Crystal record: Ge2AsPSe2 (P-1)

Ge2AsPSe2 was modelled from GeAsSe (C2/m) by replacing 50% of the As by P in an ordered pattern.

How was it computed?
We optimised the atoms and lattice with plane-wave r2SCAN+D3(BJ) in our DFT code, keeping the symmetry. For comparison we relaxed it with the hybrid HSE06+D3(BJ) (VASP).

Computing times, on virtual CPUs of a shared AMD EPYC server
Method | k-points | One run
r2SCAN+D3(BJ) (our DFT code) | 6×5×5 | 1.8 min on 2 CPUs
r2SCAN (our DFT code) | 6×5×5 | 70 s on 2 CPUs
DD-RSH-CAM (our DFT code) | 3×3×3 | 81 s on 2 CPUs
HSE06+D3(BJ) (VASP) | 3×2×2 | not given
One run is the wall time to compute the 12-atom cell from scratch, at fixed geometry with those k-points, plus any analysis of its bands, orbitals and charges, which differs between methods. One run of DD-RSH-CAM (our DFT code) leaves out the run for its permittivity. Semilocal runs correct the energies, forces and stresses of HSE06+D3(BJ) (VASP) for a coarse k-mesh, and a single run's time leaves them out.

The formation energy's elemental references include orthorhombic P. HSE06+D3(BJ) (VASP): In tests on layered crystals, this functional made a layer's own lattice about 1% too small, and put the layers about 3% too close. The HSE06+D3(BJ) k-mesh is coarse, which can put its gap about 0.05 eV off.

Where are the atoms?
The crystal is triclinic (P-1). Its primitive cell in extended XYZ format, in Å:
12
Lattice="-5.7687 1.8753 0.0095 0.0156 7.5445 0.0022 0.5626 3.7709 -6.6791" pbc="T T T"
Ge -4.797 5.668 -4.723
Ge -4.794 9.393 -4.73
Ge -0.394 7.523 -1.944
Ge -0.397 3.798 -1.938
P -0.978 5.663 -0.604
P -4.212 7.527 -6.064
As -1.085 1.888 -0.508
As -4.106 11.303 -6.159
Se -3.858 5.645 -2.545
Se -3.856 9.422 -2.552
Se -1.332 7.546 -4.122
Se -1.335 3.769 -4.115

What does the calculation predict?
Property | Method and value
Band gap (eV) | r2SCAN+D3(BJ) gives 0.69, HSE06+D3(BJ) gives 1.04
Formation energy (eV/atom) | r2SCAN+D3(BJ) gives −0.123, HSE06+D3(BJ) gives −0.118
Volume per atom (Å³) | r2SCAN+D3(BJ) gives 24.24, HSE06+D3(BJ) gives 22.54
Harmonic-mean hole mass (m_e) | r2SCAN+D3(BJ) gives 0.53

In r2SCAN+D3(BJ) the gap is indirect; the valence edge is mainly Se p; the conduction edge is mainly Se p and Ge s. rVV10 in our DFT code disagrees on the band gap, giving 0.07 eV. vdW-DF3-opt1 typically makes a semiconductor's gap 1.2 eV too narrow. VdW-DF3-opt1 in the program Quantum ESPRESSO disagrees on the band gap, giving 0.11 eV.

What is known of its stability?
At 0 K, r2SCAN+D3(BJ) finds no imaginary vibration at the zone centre. Its r2SCAN+D3(BJ) energy of mixing from GeAsSe and GePSe in the C2/m structure is +4 meV/atom.